Relaxed structures: Sb2Se2Te

In Sb2Se2Te, one Te atom in 7 was replaced by S, Br or I. All runs used one cell of 35 atoms, in which the atoms and the lattice relaxed.

Sb2Se2Te (R-3m), relaxed in r2SCAN+D4:
{"group": "R-3m", "cell": {"a": 4.12, "c": 29.704}, "sites": [["Sb", "6c", 0, 0, 0.4027], ["Se", "6c", 0, 0, 0.2137], ["Te", "3a", 0, 0, 0]]}

S substituting for Te in Sb2Se2Te (R-3m), 1 in 7, relaxed in r2SCAN+D3(BJ):
{"group": "R-3", "cell": {"a": 10.83, "c": 29.393}, "sites": [["S", "3a", 0, 0, 0], ["Sb", "6c", 0, 0, 0.4024], ["Sb", "18f", 0.0469, 0.23, 0.0666], ["Sb", "18f", 0.049, 0.2386, 0.2627], ["Se", "6c", 0, 0, 0.2116], ["Se", "18f", 0.0355, 0.2389, 0.452], ["Se", "18f", 0.0467, 0.2382, 0.8797], ["Te", "18f", 0.0476, 0.2372, 0.6666]]}

S substituting for Te in Sb2Se2Te (R-3m), 1 in 7, relaxed in rVV10:
{"group": "R-3", "cell": {"a": 11.116, "c": 29.097}, "sites": [["S", "3a", 0, 0, 0], ["Sb", "6c", 0, 0, 0.4053], ["Sb", "18f", 0.0466, 0.8165, 0.0685], ["Sb", "18f", 0.0491, 0.8105, 0.2608], ["Se", "6c", 0, 0, 0.2084], ["Se", "18f", 0.0365, 0.7979, 0.4558], ["Se", "18f", 0.0472, 0.8095, 0.8766], ["Te", "18f", 0.0476, 0.8107, 0.6667]]}

S substituting for Te in Sb2Se2Te (R-3m), 1 in 7, relaxed in r2SCAN+D4:
{"group": "R-3", "cell": {"a": 10.849, "c": 29.601}, "sites": [["S", "3a", 0, 0, 0], ["Sb", "6c", 0, 0, 0.4019], ["Sb", "18f", 0.0471, 0.8169, 0.0662], ["Sb", "18f", 0.0488, 0.8103, 0.263], ["Se", "6c", 0, 0, 0.2124], ["Se", "18f", 0.0356, 0.7965, 0.4513], ["Se", "18f", 0.0464, 0.8082, 0.8805], ["Te", "18f", 0.0476, 0.8105, 0.6666]]}

Br substituting for Te in Sb2Se2Te (R-3m), 1 in 7, relaxed in r2SCAN+D3(BJ):
{"group": "R-3", "cell": {"a": 10.953, "c": 29.442}, "sites": [["Br", "3a", 0, 0, 0], ["Sb", "6c", 0, 0, 0.3958], ["Sb", "18f", 0.0479, 0.8121, 0.0753], ["Sb", "18f", 0.0529, 0.8163, 0.2656], ["Se", "6c", 0, 0, 0.2152], ["Se", "18f", 0.0387, 0.8006, 0.452], ["Se", "18f", 0.0477, 0.8082, 0.8777], ["Te", "18f", 0.0502, 0.8093, 0.6674]]}

Br substituting for Te in Sb2Se2Te (R-3m), 1 in 7, relaxed in rVV10:
{"group": "R-3", "cell": {"a": 11.223, "c": 29.131}, "sites": [["Br", "3a", 0, 0, 0], ["Sb", "6c", 0, 0, 0.3999], ["Sb", "18f", 0.049, 0.8105, 0.0758], ["Sb", "18f", 0.0494, 0.8134, 0.263], ["Se", "6c", 0, 0, 0.2111], ["Se", "18f", 0.0396, 0.8024, 0.4557], ["Se", "18f", 0.0481, 0.8084, 0.8752], ["Te", "18f", 0.0493, 0.8095, 0.6672]]}

Br substituting for Te in Sb2Se2Te (R-3m), 1 in 7, relaxed in r2SCAN+D4:
{"group": "R-3", "cell": {"a": 10.978, "c": 29.765}, "sites": [["Br", "3a", 0, 0, 0], ["Sb", "6c", 0, 0, 0.3942], ["Sb", "18f", 0.0466, 0.8138, 0.0759], ["Sb", "18f", 0.0571, 0.8198, 0.2665], ["Se", "6c", 0, 0, 0.2167], ["Se", "18f", 0.0389, 0.7989, 0.4509], ["Se", "18f", 0.0468, 0.8094, 0.878], ["Te", "18f", 0.0505, 0.8095, 0.6674]]}

I substituting for Te in Sb2Se2Te (R-3m), 1 in 7, relaxed in r2SCAN+D3(BJ):
{"group": "R-3", "cell": {"a": 10.97, "c": 29.55}, "sites": [["I", "3a", 0, 0, 0], ["Sb", "6c", 0, 0, 0.3956], ["Sb", "18f", 0.0486, 0.2396, 0.0769], ["Sb", "18f", 0.0532, 0.2367, 0.2659], ["Se", "6c", 0, 0, 0.2157], ["Se", "18f", 0.0446, 0.2383, 0.4527], ["Se", "18f", 0.0474, 0.2395, 0.8776], ["Te", "18f", 0.0502, 0.2413, 0.6672]]}

I substituting for Te in Sb2Se2Te (R-3m), 1 in 7, relaxed in rVV10:
{"group": "R-3", "cell": {"a": 11.243, "c": 29.247}, "sites": [["I", "3a", 0, 0, 0], ["Sb", "6c", 0, 0, 0.3994], ["Sb", "18f", 0.0492, 0.8133, 0.2633], ["Sb", "18f", 0.0496, 0.807, 0.0775], ["Se", "6c", 0, 0, 0.2116], ["Se", "18f", 0.0451, 0.808, 0.4562], ["Se", "18f", 0.0479, 0.8078, 0.8751], ["Te", "18f", 0.0494, 0.8091, 0.667]]}

I substituting for Te in Sb2Se2Te (R-3m), 1 in 7, relaxed in r2SCAN+D4:
{"group": "R-3", "cell": {"a": 10.99, "c": 29.857}, "sites": [["I", "3a", 0, 0, 0], ["Sb", "6c", 0, 0, 0.3941], ["Sb", "18f", 0.0476, 0.2373, 0.0773], ["Sb", "18f", 0.0562, 0.2371, 0.2666], ["Se", "6c", 0, 0, 0.2171], ["Se", "18f", 0.0445, 0.2396, 0.4516], ["Se", "18f", 0.0469, 0.2383, 0.878], ["Te", "18f", 0.0505, 0.2414, 0.6673]]}
